MgZr2Ga (P4/mmm)

The starting structure is a calculated one from the Alexandria database (agm001214060).

How was it computed?
Our DFT code relaxed the cell in r2SCAN, with our DFT code's soft PAW datasets, plane waves to 500 eV, Gaussian smearing of 0.1 eV. A copy was also relaxed with the hybrid HSE06 (our DFT code).

Computing times, on virtual CPUs of a shared AMD EPYC server
Method | k-points | One run
r2SCAN (our DFT code) | 9×9×10 | 38 s on 1 CPU
MS2 (VASP) | 9×9×10 | not given
HSE06 (our DFT code) | 7×7×8 | 61 s on 2 CPUs
One run is the wall time to compute the 4-atom cell from scratch, at fixed geometry with those k-points, plus any analysis of its bands, orbitals and charges, which differs between methods.

The plasma energy is the unscreened one, from the bands' slopes on the Fermi surface, which was sampled on a fine grid of its own, and not on the k-mesh. It is not the plasmon's energy, which is shifted by transitions between bands. Among metals that have been measured, Drude fits to optical data mostly come within 10% of such values for simple and noble metals. They are up to about 40% lower for transition metals and their compounds, and lower still for strongly correlated ones. The mean over directions is a root mean square, and can be far from the value in any one direction: here the values in the basal plane and along c differ by a factor of up to 1.6. The resistivity is only the part that phonons cause in a perfect, ordered crystal, by the Boltzmann equation with harmonic phonons and no thermal expansion. In tests, half of 74 compounds measured 1.1 to 2 times r2SCAN's value, or 1.2 to 2.1 times PBEsol's, in part from their defects. A quarter measured more, carbides often several times as much, and a few about a third less than was computed. The mean over directions is the inverse of the mean conductivity, and is near a polycrystal's value. HSE06 tends to make a metal's bands too wide and its moments too large, so a GGA is often nearer to measurement.

Where are the atoms?
The crystal is tetragonal, P4/mmm (No. 123), with a = 4.354 Å, c = 4.211 Å. Its sites are Mg 1a (0, 0, 0); Ga 1c (1/2, 1/2, 0); Zr 2e (0, 1/2, 1/2).

What is known of its stability?
At 0 K, r2SCAN finds no imaginary vibration in a supercell of 108 atoms.

What does the calculation predict?
Property | r2SCAN | HSE06
Formation energy (eV/atom) | −0.289 | −0.270
Volume per atom (Å³) | 19.95 | 19.95
Resistivity from phonons at 300 K (mean over directions), in μΩ cm | 34.5 | n/a
Drude plasma energy (mean over directions), in eV | 4.22 | n/a

It has no band gap in r2SCAN, and the states at the Fermi level are mainly Zr d. It has none in HSE06 either.